Relaxed structures: RuTeSe

Films of RuTeSe with (010) faces were cut to different thicknesses. Each has the bulk's composition, and bare surfaces. Indices refer to the conventional cell of the ordered crystal (Pmn21). The in-plane lattice was held at the bulk's, and all atoms relaxed.

The (010) surface of RuTeSe (Pmn21), 6.2 Å film, relaxed in PBEsol:
6
Lattice="5.0571 0 0 0 3.8928 0 0 0 17.6386" pbc="T T F"
Te 3.913 0 6.409
Ru 2.54 1.946 7.477
Se 1.133 0 8.106
Se 3.661 1.946 9.533
Ru 0.012 0 10.162
Te 1.384 1.946 11.229

The (010) surface of RuTeSe (Pmn21), 12.3 Å film, relaxed in PBEsol:
12
Lattice="5.0571 0 0 0 3.8928 0 0 0 23.8019" pbc="T T F"
Te 3.947 0 6.443
Ru 2.553 1.946 7.446
Se 1.111 0 8.088
Se 3.633 1.946 9.513
Ru 5.023 0 10.287
Te 1.433 1.946 11.145
Te 3.962 0 12.657
Ru 2.494 1.946 13.515
Se 1.105 0 14.289
Se 3.639 1.946 15.714
Ru 0.025 0 16.355
Te 1.418 1.946 17.359

The (010) surface of RuTeSe (Pmn21), 18.5 Å film, relaxed in PBEsol:
18
Lattice="5.0571 0 0 0 3.8928 0 0 0 29.9652" pbc="T T F"
Te 3.954 0 6.451
Ru 2.559 1.946 7.444
Se 1.114 0 8.088
Se 3.638 1.946 9.514
Ru 5.024 0 10.29
Te 1.435 1.946 11.141
Te 3.965 0 12.661
Ru 2.506 1.946 13.503
Se 1.091 0 14.268
Se 3.62 1.946 15.697
Ru 5.034 0 16.462
Te 1.436 1.946 17.304
Te 3.964 0 18.824
Ru 2.496 1.946 19.675
Se 1.109 0 20.451
Se 3.643 1.946 21.877
Ru 0.03 0 22.521
Te 1.426 1.946 23.514
